Computed properties of Sr2PbSnO (P4/mmm)

This crystal was derived from Sr3SnO (Pm-3m) by replacing 33.3% of the Sr by Pb in an ordered pattern.

Method
We optimised the atoms and lattice with plane-wave r2SCAN in our DFT code, keeping the symmetry. For comparison we relaxed it with the hybrid HSE06 (our DFT code), PBEsol (VASP) and the hybrid r2SCAN50+SOC (our DFT code).

Computing times, on virtual CPUs of a shared AMD EPYC server
Method | k-points | One run
r2SCAN (our DFT code) | 7×7×7 | 38 s on 1 CPU
r2SCAN (VASP) | 7×7×7 | not given
PBEsol (VASP) | 7×7×7 | not given
r2SCAN (our DFT code, second run) | 7×7×7 | 22 s on 1 CPU
LMBJ (VASP) | 7×7×7 | not given
HSE06 (our DFT code) | 7×7×7 | 61 s on 4 CPUs
r2SCAN50+SOC (our DFT code) | 3×3×3 | 2 min on 2 CPUs
One run is the wall time to compute the 5-atom cell from scratch, at fixed geometry with those k-points, plus any analysis of its bands, orbitals and charges, which differs between methods. Semilocal runs correct the energies, forces and stresses of r2SCAN50+SOC (our DFT code) for a coarse k-mesh, and a single run's time leaves them out.

A machine-learned potential finds that this structure, once disturbed, distorts and gains at least 17 meV per atom. r2SCAN50 is a global hybrid on r2SCAN.

Structure
The crystal is tetragonal (P4/mmm). Its primitive cell in POSCAR format:
Sr2PbSnO
1.0
5.1197 0 0
0 5.0748 0
0 0 5.0748
O Pb Sr Sn
1 1 2 1
Direct
0.5 0.5 0.5
0 0.5 0.5
0.5 0 0.5
0.5 0.5 0
0 0 0

Properties
Property | Method and value
Formation energy (eV/atom) | r2SCAN gives −1.316, HSE06 gives −1.178, PBEsol gives −1.243
Volume per atom (Å³) | r2SCAN gives 26.37, HSE06 gives 26.33, PBEsol gives 25.65, r2SCAN50+SOC gives 25.58
Bulk modulus (GPa) | HSE06 gives 50, PBEsol gives 52
Shear modulus (GPa) | HSE06 gives 28, PBEsol gives 29
Debye temperature from elasticity (K) | HSE06 gives 231, PBEsol gives 232

It has no band gap in r2SCAN. It has none in HSE06 either.

Stability
At 0 K, r2SCAN finds it unstable, with imaginary vibration at the zone centre (down to 71i cm⁻¹).